BaAuP (I41md)

BaAuP was built from BaAgP (I41md) by replacing Ag by Au.

How was it computed?
We optimised the atoms and lattice with plane-wave PBEsol in our DFT code, keeping the symmetry. We then ran the hybrid HISS+SOC (our DFT code) on the result. For comparison we relaxed it with the machine-learned potential PET-OMat-S and r2SCAN (our DFT code).

Computing times, on virtual CPUs of a shared AMD EPYC server
Method | k-points | One run
PBEsol (our DFT code) | 9×9×9 | 79 s on 1 CPU
r2SCAN (our DFT code) | 9×9×9 | 2.5 min on 1 CPU
HSE06 (our DFT code) | 5×5×5 | 65 s on 2 CPUs
HISS+SOC (our DFT code) | 5×5×5 | 2.5 min on 8 CPUs
PET-OMat-S | n/a | under 1 s on 1 CPU
One run is the wall time to compute the 6-atom cell from scratch, at fixed geometry with those k-points, plus any analysis of its bands, orbitals and charges, which differs between methods.

The formation energy's elemental references include orthorhombic P. HISS is a doubly range-separated hybrid on PBE, with exact exchange only at middle range.

Where are the atoms?
data_BaAuP
_symmetry_space_group_name_H-M 'I41md'
_symmetry_Int_Tables_number 109
_cell_length_a 4.424
_cell_length_b 4.424
_cell_length_c 15.066
_cell_angle_alpha 90
_cell_angle_beta 90
_cell_angle_gamma 90
loop_
_atom_site_label
_atom_site_fract_x
_atom_site_fract_y
_atom_site_fract_z
P1 0 0 0.4157
Au1 0 0 0.5856
Ba1 0 0 0.0002

What is known of its stability?
At 0 K, PBEsol finds no imaginary vibration at the zone centre.

What does the calculation predict?
Band gap (eV): PBEsol gives 0.03, HISS+SOC gives 0.18, r2SCAN gives 0.00
Formation energy (eV/atom): PBEsol gives −0.905, PET-OMat-S gives −0.871, r2SCAN gives −1.006
Volume per atom (Å³): PBEsol gives 24.57, PET-OMat-S gives 26.24, r2SCAN gives 25.59
Bulk modulus (GPa): PBEsol gives 69, PET-OMat-S gives 61
Shear modulus (GPa): PBEsol gives 36, PET-OMat-S gives 29
Debye temperature from elasticity (K): PBEsol gives 238, PET-OMat-S gives 215

The PBEsol gap is so narrow that the bands may be crossed or inverted. VdW-DF2 in the program VASP disagrees on the volume per atom, giving 29.70 Å³.

What has been measured?
A sample of this composition has been made, with a cell that fits P63/mmc (Nuss et al., 2009).